Crystal record: Sr2Mg2PdPtSi4 (C222)

Sr2Mg2PdPtSi4 was derived from SrMgPdSi2 (I-4m2) by replacing 50% of the Pd by Pt in an ordered pattern.

We optimised the atoms and lattice with plane-wave r2SCAN in our DFT code, keeping the symmetry. For comparison we relaxed it with the hybrid HSE06 (our DFT code), PBEsol (our DFT code) and the machine-learned potential PET-OMat-S.

Computing times, on virtual CPUs of a shared AMD EPYC server
Method | k-points | One run
r2SCAN (our DFT code) | 5×6×6 | 81 s on 1 CPU
PBEsol (our DFT code) | 5×6×6 | 45 s on 1 CPU
SCAN (VASP) | 5×6×6 | not given
TM (VASP) | 5×6×6 | not given
HSE06 (our DFT code) | 5×6×6 | 64 s on 6 CPUs
PET-OMat-S | n/a | under 1 s on 1 CPU
One run is the wall time to compute the 10-atom cell from scratch, at fixed geometry with those k-points, plus any analysis of its bands, orbitals and charges, which differs between methods.

HSE06 tends to make a metal's bands too wide and its moments too large, so a GGA is often nearer to measurement. The density of states is a broadened average over interpolated bands, and can be 20% or more from the value at the Fermi level itself.

The crystal is orthorhombic, C222 (No. 21), with a = 6.019 Å, b = 10.810 Å, c = 6.014 Å. Its sites are Mg 2a (0, 0, 0), 2c (0, 1/2, 1/2); Si 8l (0.254, 0.1394, 0.243); Sr 4k (1/4, 1/4, 0.746); Pt 2b (0, 1/2, 0); Pd 2d (0, 0, 1/2).

Property | Method and value
Formation energy (eV/atom) | r2SCAN gives −0.634, HSE06 gives −0.628, PBEsol gives −0.627, PET-OMat-S gives −0.588
Volume per atom (Å³) | r2SCAN gives 19.57, HSE06 gives 19.52, PBEsol gives 19.10, PET-OMat-S gives 19.83
Bulk modulus (GPa) | PBEsol gives 87, PET-OMat-S gives 77
Density of states within 0.4 eV of E_F (states/eV per atom) | r2SCAN gives 0.33, HSE06 gives 0.27, PBEsol gives 0.35
Shear modulus (GPa) | PBEsol gives 54, PET-OMat-S gives 47
Debye temperature from elasticity (K) | PBEsol gives 385, PET-OMat-S gives 362

It has no band gap in r2SCAN. It has none in HSE06 either.

At 0 K, r2SCAN finds no imaginary vibration at the zone centre.